Relaxed structures: BaCu2O2

In BaCu2O2, one Ba atom in 6 was replaced by Na or Sc. All runs used one cell of 30 atoms, in which the atoms and the lattice relaxed.

Na substituting for Ba in BaCu2O2 (I41/amd), 1 in 6, relaxed in r2SCAN:
{"group": "F222", "cell": {"a": 8.136, "b": 9.755, "c": 24.372}, "sites": [["Ba", "4b", 0, 0, 0.5], ["Ba", "8g", 0, 0, 0.1715], ["Ba", "8h", 0.25, 0.25, 0.5854], ["Cu", "16k", 0.1218, 0.1, 0.7074], ["Cu", "16k", 0.1218, 0.1233, 0.3718], ["Cu", "16k", 0.1259, 0.1284, 0.0431], ["Na", "4c", 0.25, 0.25, 0.25], ["O", "8f", 0, 0.2376, 0], ["O", "8i", 0.25, 0.0117, 0.25], ["O", "16k", 0.0151, 0.2313, 0.6679], ["O", "16k", 0.2499, 0.0152, 0.0849]]}

Na substituting for Ba in BaCu2O2 (I41/amd), 1 in 6, relaxed in PBEsol:
{"group": "F222", "cell": {"a": 8.066, "b": 9.689, "c": 24.155}, "sites": [["Ba", "4b", 0, 0, 0.5], ["Ba", "8g", 0, 0, 0.1719], ["Ba", "8h", 0.25, 0.25, 0.5853], ["Cu", "16k", 0.1221, 0.1014, 0.7071], ["Cu", "16k", 0.1221, 0.1242, 0.3723], ["Cu", "16k", 0.1259, 0.1284, 0.0431], ["Na", "4c", 0.25, 0.25, 0.25], ["O", "8f", 0, 0.2391, 0], ["O", "8i", 0.25, 0.0114, 0.25], ["O", "16k", 0.0151, 0.2334, 0.6675], ["O", "16k", 0.2499, 0.0136, 0.0847]]}

Sc substituting for Ba in BaCu2O2 (I41/amd), 1 in 6, relaxed in r2SCAN:
{"group": "F222", "cell": {"a": 7.976, "b": 9.535, "c": 24.76}, "sites": [["Ba", "4b", 0, 0, 0.5], ["Ba", "8g", 0, 0, 0.1679], ["Ba", "8h", 0.25, 0.25, 0.5809], ["Cu", "16k", 0.112, 0.1101, 0.7144], ["Cu", "16k", 0.1296, 0.1236, 0.0438], ["Cu", "16k", 0.1319, 0.1292, 0.3657], ["O", "8f", 0, 0.2309, 0], ["O", "8i", 0.25, 0.0188, 0.25], ["O", "16k", 0.0507, 0.2347, 0.3097], ["O", "16k", 0.235, 0.0155, 0.4146], ["Sc", "4c", 0.25, 0.25, 0.25]]}

Sc substituting for Ba in BaCu2O2 (I41/amd), 1 in 6, relaxed in PBEsol:
{"group": "F222", "cell": {"a": 7.895, "b": 9.487, "c": 24.465}, "sites": [["Ba", "4a", 0, 0, 0], ["Ba", "8g", 0, 0, 0.3323], ["Ba", "8h", 0.25, 0.25, 0.0809], ["Cu", "16k", 0.1127, 0.1094, 0.2142], ["Cu", "16k", 0.1294, 0.123, 0.5437], ["Cu", "16k", 0.132, 0.1298, 0.866], ["O", "8f", 0, 0.2327, 0.5], ["O", "8i", 0.25, 0.0205, 0.75], ["O", "16k", 0.0482, 0.2363, 0.8101], ["O", "16k", 0.235, 0.0134, 0.9145], ["Sc", "4d", 0.25, 0.25, 0.75]]}
